Relaxed structures: Ir2PdSi2

Films of Ir2PdSi2 with (100) faces were cut to different thicknesses. Each has the bulk's composition, and bare surfaces. Indices refer to the conventional cell of the ordered crystal (P4/mbm). The in-plane lattice was held at the bulk's, and all atoms relaxed.

Ir2PdSi2 (P4/mbm), relaxed in r2SCAN+SOC:
{"group": "P4/mbm", "cell": {"a": 7.021, "c": 2.774}, "sites": [["Ir", "4g", 0.1437, 0.6437, 0], ["Pd", "2b", 0, 0, 0.5], ["Si", "4h", 0.1525, 0.3475, 0.5]]}

The (100) surface of Ir2PdSi2 (P4/mbm), 7.0 Å film, relaxed in r2SCAN:
10
Lattice="7.0181 0 0 0 2.7763 0 0 0 18.6392" pbc="T T F"
Ir 4.326 0 6.53
Si 2.391 1.388 6.652
Pd 0.21 1.388 7.537
Si 4.603 1.388 8.47
Ir 2.506 0 8.776
Ir 6.015 0 9.863
Si 1.094 1.388 10.169
Pd 3.719 1.388 11.102
Si 5.9 1.388 11.987
Ir 0.817 0 12.109

The (100) surface of Ir2PdSi2 (P4/mbm), 7.0 Å film, relaxed in PBEsol:
10
Lattice="6.9942 0 0 0 2.772 0 0 0 18.6392" pbc="T T F"
Ir 4.312 0 6.522
Si 2.366 1.386 6.64
Pd 0.199 1.386 7.604
Si 4.612 1.386 8.456
Ir 2.5 0 8.769
Ir 5.997 0 9.871
Si 1.114 1.386 10.183
Pd 3.697 1.386 11.035
Si 5.863 1.386 11.999
Ir 0.815 0 12.117

The (100) surface of Ir2PdSi2 (P4/mbm), 7.0 Å film, relaxed in r2SCAN+SOC:
10
Lattice="7.0207 0 0 0 2.7742 0 0 0 18.6392" pbc="T T F"
Ir 4.327 0 6.525
Si 2.387 1.387 6.645
Pd 0.21 1.387 7.543
Si 4.61 1.387 8.469
Ir 2.509 0 8.773
Ir 6.019 0 9.866
Si 1.099 1.387 10.17
Pd 3.72 1.387 11.096
Si 5.897 1.387 11.994
Ir 0.816 0 12.114

The (100) surface of Ir2PdSi2 (P4/mbm), 10.5 Å film, relaxed in r2SCAN:
15
Lattice="7.0181 0 0 0 2.7763 0 0 0 22.1401" pbc="T T F"
Ir 4.54 0 6.621
Si 2.542 1.388 6.58
Pd 0.264 1.388 7.476
Si 4.644 1.388 8.563
Ir 2.542 0 8.68
Ir 6.034 0 10.024
Si 1.077 1.388 10.01
Pd 3.509 1.388 11.07
Ir 0.984 0 12.116
Si 5.941 1.388 12.13
Ir 4.477 0 13.46
Si 2.374 1.388 13.577
Pd 6.754 1.388 14.664
Ir 2.478 0 15.519
Si 4.476 1.388 15.56

The (100) surface of Ir2PdSi2 (P4/mbm), 10.5 Å film, relaxed in PBEsol:
15
Lattice="6.9942 0 0 0 2.772 0 0 0 22.1401" pbc="T T F"
Ir 4.516 0 6.608
Si 2.505 1.386 6.581
Pd 0.225 1.386 7.583
Si 4.649 1.386 8.546
Ir 2.542 0 8.685
Ir 6.007 0 10.03
Si 1.084 1.386 10.016
Pd 3.497 1.386 11.07
Ir 0.987 0 12.11
Si 5.91 1.386 12.124
Ir 4.452 0 13.455
Si 2.345 1.386 13.594
Pd 6.769 1.386 14.557
Ir 2.478 0 15.532
Si 4.489 1.386 15.559

The (100) surface of Ir2PdSi2 (P4/mbm), 10.5 Å film, relaxed in r2SCAN+SOC:
15
Lattice="7.0207 0 0 0 2.7742 0 0 0 22.1401" pbc="T T F"
Ir 4.539 0 6.622
Si 2.537 1.387 6.575
Pd 0.258 1.387 7.46
Si 4.641 1.387 8.57
Ir 2.54 0 8.675
Ir 6.037 0 10.026
Si 1.077 1.387 10.007
Pd 3.51 1.387 11.07
Ir 0.984 0 12.114
Si 5.944 1.387 12.134
Ir 4.481 0 13.465
Si 2.38 1.387 13.57
Pd 6.763 1.387 14.68
Ir 2.482 0 15.519
Si 4.483 1.387 15.565

The (100) surface of Ir2PdSi2 (P4/mbm), 14.0 Å film, relaxed in r2SCAN:
20
Lattice="7.0181 0 0 0 2.7763 0 0 0 25.641" pbc="T T F"
Ir 4.457 0 6.577
Si 2.471 1.388 6.589
Pd 0.205 1.388 7.532
Si 4.617 1.388 8.516
Ir 2.517 0 8.687
Ir 5.966 0 10.016
Si 1.022 1.388 9.987
Pd 3.486 1.388 11.137
Ir 0.952 0 12.066
Si 5.887 1.388 12.121
Si 2.378 1.388 13.52
Ir 4.461 0 13.575
Pd 6.995 1.388 14.504
Ir 2.457 0 15.625
Si 4.531 1.388 15.654
Ir 6.026 0 16.954
Si 1.108 1.388 17.125
Pd 3.714 1.388 18.109
Ir 0.948 0 19.064
Si 5.98 1.388 19.052

The (100) surface of Ir2PdSi2 (P4/mbm), 14.0 Å film, relaxed in PBEsol:
20
Lattice="6.9942 0 0 0 2.772 0 0 0 25.641" pbc="T T F"
Ir 4.45 0 6.584
Si 2.449 1.386 6.593
Pd 0.179 1.386 7.602
Si 4.617 1.386 8.519
Ir 2.513 0 8.696
Ir 5.942 0 10.032
Si 1.028 1.386 9.998
Pd 3.473 1.386 11.13
Ir 0.954 0 12.071
Si 5.868 1.386 12.128
Si 2.371 1.386 13.513
Ir 4.451 0 13.57
Pd 6.97 1.386 14.511
Ir 2.445 0 15.609
Si 4.525 1.386 15.643
Ir 6.01 0 16.945
Si 1.12 1.386 17.122
Pd 3.676 1.386 18.039
Si 5.946 1.386 19.049
Ir 0.953 0 19.057

The (100) surface of Ir2PdSi2 (P4/mbm), 14.0 Å film, relaxed in r2SCAN+SOC:
20
Lattice="7.0207 0 0 0 2.7742 0 0 0 25.641" pbc="T T F"
Ir 4.457 0 6.575
Si 2.467 1.387 6.584
Pd 0.203 1.387 7.524
Si 4.619 1.387 8.521
Ir 2.519 0 8.683
Ir 5.971 0 10.018
Si 1.024 1.387 9.985
Pd 3.491 1.387 11.134
Ir 0.953 0 12.065
Si 5.889 1.387 12.124
Si 2.379 1.387 13.517
Ir 4.463 0 13.576
Pd 7.001 1.387 14.507
Ir 2.461 0 15.624
Si 4.535 1.387 15.656
Ir 6.029 0 16.958
Si 1.109 1.387 17.12
Pd 3.713 1.387 18.117
Ir 0.947 0 19.066
Si 5.977 1.387 19.057

The (100) surface of Ir2PdSi2 (P4/mbm), 17.5 Å film, relaxed in r2SCAN:
25
Lattice="7.0181 0 0 0 2.7763 0 0 0 29.1419" pbc="T T F"
Ir 4.488 0 6.558
Si 2.505 1.388 6.585
Pd 0.251 1.388 7.539
Si 4.671 1.388 8.496
Ir 2.57 0 8.686
Ir 6.017 0 10
Si 1.075 1.388 9.989
Pd 3.539 1.388 11.151
Ir 0.99 0 12.065
Si 5.934 1.388 12.107
Si 2.444 1.388 13.487
Ir 4.536 0 13.58
Pd 0 1.388 14.571
Ir 2.482 0 15.562
Si 4.574 1.388 15.655
Si 1.084 1.388 17.035
Ir 6.028 0 17.077
Pd 3.48 1.388 17.991
Ir 1.001 0 19.142
Si 5.943 1.388 19.153
Ir 4.448 0 20.456
Si 2.347 1.388 20.646
Pd 6.768 1.388 21.603
Ir 2.53 0 22.584
Si 4.513 1.388 22.557

The (100) surface of Ir2PdSi2 (P4/mbm), 17.5 Å film, relaxed in PBEsol:
25
Lattice="6.9942 0 0 0 2.772 0 0 0 29.1419" pbc="T T F"
Ir 4.481 0 6.575
Si 2.484 1.386 6.594
Pd 0.225 1.386 7.609
Si 4.666 1.386 8.51
Ir 2.563 0 8.7
Ir 5.991 0 10.023
Si 1.079 1.386 10.004
Pd 3.526 1.386 11.142
Ir 0.992 0 12.077
Si 5.914 1.386 12.121
Si 2.434 1.386 13.49
Ir 4.519 0 13.579
Pd 0 1.386 14.571
Ir 2.475 0 15.562
Si 4.56 1.386 15.652
Si 1.08 1.386 17.021
Ir 6.003 0 17.065
Pd 3.468 1.386 18
Ir 1.003 0 19.119
Si 5.916 1.386 19.138
Ir 4.431 0 20.442
Si 2.328 1.386 20.632
Pd 6.769 1.386 21.533
Si 4.51 1.386 22.548
Ir 2.513 0 22.567

The (100) surface of Ir2PdSi2 (P4/mbm), 17.5 Å film, relaxed in r2SCAN+SOC:
25
Lattice="7.0207 0 0 0 2.7742 0 0 0 29.1419" pbc="T T F"
Ir 4.492 0 6.559
Si 2.505 1.387 6.581
Pd 0.249 1.387 7.528
Si 4.671 1.387 8.503
Ir 2.57 0 8.682
Ir 6.02 0 10.003
Si 1.075 1.387 9.986
Pd 3.541 1.387 11.145
Ir 0.989 0 12.065
Si 5.935 1.387 12.11
Si 2.443 1.387 13.485
Ir 4.535 0 13.58
Pd 0 1.387 14.571
Ir 2.486 0 15.562
Si 4.577 1.387 15.657
Si 1.086 1.387 17.032
Ir 6.032 0 17.077
Pd 3.48 1.387 17.997
Ir 1 0 19.139
Si 5.945 1.387 19.156
Ir 4.451 0 20.46
Si 2.35 1.387 20.639
Pd 6.772 1.387 21.614
Ir 2.529 0 22.583
Si 4.516 1.387 22.561
